Relaxed structures: FeNbS4

One point defect at a time was put into FeNbS4: Nb vacancy; H interstitial. The perfect cell has 24 atoms. Its lattice was held, and the atoms relaxed.

A neutral H interstitial in FeNbS4 (P-6m2), 24-atom cell, spin-polarized, relaxed in rVV10:
{"group": "P3m1", "cell": {"a": 6.605, "c": 11.718}, "sites": [["Fe", "1b", "1/3", "2/3", 0.9987], ["Fe", "3d", 0.3323, 0.1661, 0.9979], ["H", "1a", 0, 0, 0.1829], ["Nb", "1c", "2/3", "1/3", 0.506], ["Nb", "3d", 0.1677, 0.3355, 0.504], ["S", "1b", "1/3", "2/3", 0.3663], ["S", "1b", "1/3", "2/3", 0.6406], ["S", "1c", "2/3", "1/3", 0.1097], ["S", "1c", "2/3", "1/3", 0.8858], ["S", "3d", 0.1546, 0.3093, 0.1176], ["S", "3d", 0.1681, 0.3361, 0.8866], ["S", "3d", 0.3317, 0.1659, 0.6409], ["S", "3d", 0.3351, 0.1675, 0.369]]}
